Crystal record: TaNb3N4 (P3m1)

The starting structure is that of NbN (P6_3mc), with 1/4 of the Nb replaced by Ta in one ordered arrangement.

VASP relaxed the cell in PBE, with PBE PAW potentials (N, Nb_sv, Ta_pv), a 520 eV cutoff, Gaussian smearing of 0.1 eV. A copy was also relaxed with the machine-learned potential PET-OMAD-S.

Computing times, on virtual CPUs of a shared server
Method | k-points | One run
PBE (VASP) | 13×13×3 | 3.1 min on 1 CPU
r2SCAN (VASP) | 13×13×3 | 6 min on 2 CPUs
PET-OMAD-S | n/a | under 1 s on 1 CPU
One run is the wall time to compute the 8-atom cell from scratch, at fixed geometry with those k-points, plus any analysis of its bands, orbitals and charges, which differs between methods.

A machine-learned potential finds that this structure, once disturbed, distorts and gains at least 35 meV per atom. The density of states is a broadened average over interpolated bands, and can be 20% or more from the value at the Fermi level itself.

The crystal is trigonal (P3m1). Its primitive cell in extended XYZ format, in Å:
8
Lattice="3.1778 0 0 -1.5889 2.752 0 0 0 12.073" pbc="T T T"
N 0 1.835 2.143
N 1.589 0.917 5.177
N 0 1.835 8.186
N 1.589 0.917 11.216
Nb 1.589 0.917 3.199
Nb 0 1.835 6.206
Nb 1.589 0.917 9.218
Ta 0 1.835 0.17

Method | Formation energy (eV/atom) | Volume per atom (Å³) | Bulk modulus (GPa) | Density of states at E_F (states/eV per atom)
PBE | −0.789 | 13.20 | n/a | 0.28
PET-OMAD-S | −0.884 | 12.81 | 241 | n/a

It has no band gap in PBE, and the states at the Fermi level are mainly Nb d.

At 0 K, PET-OMAD-S finds no imaginary vibration in a supercell of 32 atoms.